Relaxed structures: InGa2AlAs4

One point defect at a time was put into InGa2AlAs4: As vacancy (next to 2 Ga and 2 In); In vacancy. The perfect cell has 64 atoms. Its lattice was held, and the atoms relaxed.

InGa2AlAs4 (P-4m2), relaxed in r2SCAN:
{"group": "P-4m2", "cell": {"a": 4.083, "c": 11.586}, "sites": [["Al", "1c", 0.5, 0.5, 0.5], ["As", "2g", 0, 0.5, 0.3802], ["As", "2g", 0, 0.5, 0.86], ["Ga", "2e", 0, 0, 0.2592], ["In", "1b", 0.5, 0.5, 0]]}

A neutral As vacancy (next to 2 Ga and 2 In) in InGa2AlAs4 (P-4m2), 64-atom cell, spin-polarized, relaxed in r2SCAN:
{"group": "Fmm2", "cell": {"a": 16.332, "b": 16.332, "c": 23.171}, "sites": [["Al", "8c", 0, 0.1245, 0.6248], ["Al", "8c", 0, 0.1247, 0.1253], ["Al", "16e", 0.2494, 0.1253, 0.6249], ["As", "4a", 0, 0, 0.1851], ["As", "4a", 0, 0, 0.443], ["As", "4a", 0, 0, 0.685], ["As", "8b", 0.25, 0.25, 0.1859], ["As", "8b", 0.25, 0.25, 0.4446], ["As", "8c", 0, 0.2356, 0.9423], ["As", "8c", 0, 0.2496, 0.6846], ["As", "8d", 0.2474, 0, 0.4433], ["As", "8d", 0.2497, 0, 0.1845], ["As", "16e", 0.1211, 0.1231, 0.8068], ["As", "16e", 0.1244, 0.1258, 0.564], ["As", "16e", 0.1246, 0.1257, 0.305], ["As", "16e", 0.1246, 0.1253, 0.0648], ["Ga", "8d", 0.1233, 0, 0.5043], ["Ga", "8d", 0.1247, 0, 0.2457], ["Ga", "8d", 0.1261, 0, 0.7457], ["Ga", "8d", 0.132, 0, 0.0053], ["Ga", "16e", 0.1236, 0.2485, 0.7465], ["Ga", "16e", 0.1238, 0.2489, 0.0031], ["In", "8c", 0, 0.0921, 0.8817], ["In", "8c", 0, 0.1318, 0.3756], ["In", "16e", 0.249, 0.1259, 0.8737]]}

A neutral As vacancy (next to 2 Ga and 2 In) in InGa2AlAs4 (P-4m2), 64-atom cell, spin-polarized, relaxed in PBEsol:
{"group": "Fmm2", "cell": {"a": 16.312, "b": 16.312, "c": 23.099}, "sites": [["Al", "8c", 0, 0.1242, 0.6248], ["Al", "8c", 0, 0.1245, 0.1251], ["Al", "16e", 0.2498, 0.125, 0.6247], ["As", "4a", 0, 0, 0.1853], ["As", "4a", 0, 0, 0.443], ["As", "4a", 0, 0, 0.6854], ["As", "8b", 0.25, 0.25, 0.1861], ["As", "8b", 0.25, 0.25, 0.4444], ["As", "8c", 0, 0.2363, 0.9423], ["As", "8c", 0, 0.2495, 0.6846], ["As", "8d", 0.2472, 0, 0.4427], ["As", "8d", 0.2499, 0, 0.1849], ["As", "16e", 0.1199, 0.1228, 0.8076], ["As", "16e", 0.1242, 0.1247, 0.064], ["As", "16e", 0.1246, 0.1258, 0.5639], ["As", "16e", 0.1246, 0.1258, 0.305], ["Ga", "8d", 0.1235, 0, 0.5043], ["Ga", "8d", 0.1247, 0, 0.2457], ["Ga", "8d", 0.1258, 0, 0.7462], ["Ga", "8d", 0.1307, 0, 0.0035], ["Ga", "16e", 0.1232, 0.2481, 0.7468], ["Ga", "16e", 0.1239, 0.2491, 0.003], ["In", "8c", 0, 0.0922, 0.884], ["In", "8c", 0, 0.1314, 0.3754], ["In", "16e", 0.2489, 0.1261, 0.8734]]}

A neutral In vacancy in InGa2AlAs4 (P-4m2), 64-atom cell, relaxed in r2SCAN:
{"group": "I-42m", "cell": {"a": 11.549, "c": 23.171}, "sites": [["Al", "4d", 0, 0.5, 0.25], ["Al", "4e", 0, 0, 0.2508], ["Al", "8i", 0.2494, 0.2494, 0.7507], ["As", "8i", 0.1029, 0.1029, 0.9331], ["As", "8i", 0.1251, 0.1251, 0.6893], ["As", "8i", 0.1258, 0.1258, 0.1916], ["As", "8i", 0.1295, 0.1295, 0.4311], ["As", "16j", 0.1238, 0.3723, 0.0697], ["As", "16j", 0.1243, 0.3739, 0.8109], ["Ga", "16j", 0.0004, 0.2509, 0.6286], ["Ga", "16j", 0.0013, 0.2441, 0.8714], ["In", "2b", 0, 0, 0.5], ["In", "4c", 0, 0.5, 0], ["In", "8i", 0.2376, 0.2376, 0.9987]]}

A neutral In vacancy in InGa2AlAs4 (P-4m2), 64-atom cell, relaxed in PBEsol:
{"group": "I-42m", "cell": {"a": 11.535, "c": 23.099}, "sites": [["Al", "4d", 0, 0.5, 0.25], ["Al", "4e", 0, 0, 0.2506], ["Al", "8i", 0.2495, 0.2495, 0.7508], ["As", "8i", 0.0994, 0.0994, 0.9353], ["As", "8i", 0.1252, 0.1252, 0.6891], ["As", "8i", 0.1257, 0.1257, 0.1912], ["As", "8i", 0.1295, 0.1295, 0.4312], ["As", "16j", 0.1238, 0.3718, 0.0694], ["As", "16j", 0.1239, 0.3734, 0.8114], ["Ga", "16j", 0.0005, 0.2511, 0.6285], ["Ga", "16j", 0.0021, 0.2427, 0.8723], ["In", "2b", 0, 0, 0.5], ["In", "4c", 0, 0.5, 0], ["In", "8i", 0.2371, 0.2371, 0.9981]]}
